Relaxed structures: Cu2CoSnS4

A uniaxial stress strained Cu2CoSnS4 along [001]. Positive strain is tensile. The atoms and the rest of the lattice relaxed, so that the only stress is the imposed one.

Cu2CoSnS4 (Fmm2), spin-polarized, relaxed in PBEsol (GPAW):
{"group": "Fmm2", "cell": {"a": 7.538, "b": 7.567, "c": 10.488}, "sites": [["Co", "4a", 0, 0, 0.9986], ["Cu", "8b", 0.25, 0.25, 0.2502], ["S", "8c", 0, 0.229, 0.8683], ["S", "8d", 0.2271, 0, 0.1319], ["Sn", "4a", 0, 0, 0.5007]]}

Cu2CoSnS4 (Fmm2), spin-polarized, relaxed in PBE (SIESTA):
{"group": "Fmm2", "cell": {"a": 7.699, "b": 7.723, "c": 10.791}, "sites": [["Co", "4a", 0, 0, 0.9989], ["Cu", "8b", 0.25, 0.25, 0.2501], ["S", "8c", 0, 0.2301, 0.8688], ["S", "8d", 0.2287, 0, 0.1313], ["Sn", "4a", 0, 0, 0.5005]]}

Cu2CoSnS4 (Fmm2), +1% uniaxial strain along [001], spin-polarized, relaxed in PBEsol (GPAW):
{"group": "Fmm2", "cell": {"a": 7.51, "b": 7.538, "c": 10.593}, "sites": [["Co", "4a", 0, 0, 0.9987], ["Cu", "8b", 0.25, 0.25, 0.2502], ["S", "8c", 0, 0.2291, 0.8685], ["S", "8d", 0.2273, 0, 0.1317], ["Sn", "4a", 0, 0, 0.5006]]}

Cu2CoSnS4 (Fmm2), +1% uniaxial strain along [001], spin-polarized, relaxed in PBE (SIESTA):
{"group": "Fmm2", "cell": {"a": 7.671, "b": 7.695, "c": 10.899}, "sites": [["Co", "4a", 0, 0, 0.999], ["Cu", "8b", 0.25, 0.25, 0.2501], ["S", "8c", 0, 0.2301, 0.8691], ["S", "8d", 0.2288, 0, 0.1311], ["Sn", "4a", 0, 0, 0.5004]]}

Cu2CoSnS4 (Fmm2), +2% uniaxial strain along [001], spin-polarized, relaxed in PBEsol (GPAW):
{"group": "Fmm2", "cell": {"a": 7.483, "b": 7.509, "c": 10.698}, "sites": [["Co", "4a", 0, 0, 0.9989], ["Cu", "8b", 0.25, 0.25, 0.2502], ["S", "8c", 0, 0.2292, 0.8687], ["S", "8d", 0.2275, 0, 0.1315], ["Sn", "4a", 0, 0, 0.5005]]}

Cu2CoSnS4 (Fmm2), +2% uniaxial strain along [001], spin-polarized, relaxed in PBE (SIESTA):
{"group": "Fmm2", "cell": {"a": 7.645, "b": 7.667, "c": 11.007}, "sites": [["Co", "4a", 0, 0, 0.9991], ["Cu", "8b", 0.25, 0.25, 0.2501], ["S", "8c", 0, 0.2301, 0.8693], ["S", "8d", 0.2289, 0, 0.1308], ["Sn", "4a", 0, 0, 0.5004]]}

Cu2CoSnS4 (Fmm2), +3% uniaxial strain along [001], spin-polarized, relaxed in PBEsol (GPAW):
{"group": "Fmm2", "cell": {"a": 7.455, "b": 7.481, "c": 10.803}, "sites": [["Co", "4a", 0, 0, 0.999], ["Cu", "8b", 0.25, 0.25, 0.2502], ["S", "8c", 0, 0.2292, 0.8689], ["S", "8d", 0.2276, 0, 0.1313], ["Sn", "4a", 0, 0, 0.5004]]}

Cu2CoSnS4 (Fmm2), +3% uniaxial strain along [001], spin-polarized, relaxed in PBE (SIESTA):
{"group": "Fmm2", "cell": {"a": 7.619, "b": 7.639, "c": 11.115}, "sites": [["Co", "4a", 0, 0, 0.9992], ["Cu", "8b", 0.25, 0.25, 0.2501], ["S", "8c", 0, 0.2301, 0.8696], ["S", "8d", 0.229, 0, 0.1306], ["Sn", "4a", 0, 0, 0.5003]]}

Cu2CoSnS4 (Fmm2), +3% uniaxial strain along [001], other dimensions held, spin-polarized, relaxed in PBEsol (GPAW):
{"group": "Fmm2", "cell": {"a": 7.538, "b": 7.568, "c": 10.803}, "sites": [["Co", "4a", 0, 0, 0.9989], ["Cu", "8b", 0.25, 0.25, 0.2502], ["S", "8c", 0, 0.2293, 0.869], ["S", "8d", 0.2278, 0, 0.1312], ["Sn", "4a", 0, 0, 0.5004]]}

Cu2CoSnS4 (Fmm2), +3% uniaxial strain along [001], other dimensions held, spin-polarized, relaxed in PBE (SIESTA):
{"group": "Fmm2", "cell": {"a": 7.7, "b": 7.723, "c": 11.115}, "sites": [["Co", "4a", 0, 0, 0.9992], ["Cu", "8b", 0.25, 0.25, 0.2501], ["S", "8c", 0, 0.2303, 0.8697], ["S", "8d", 0.2292, 0, 0.1305], ["Sn", "4a", 0, 0, 0.5003]]}
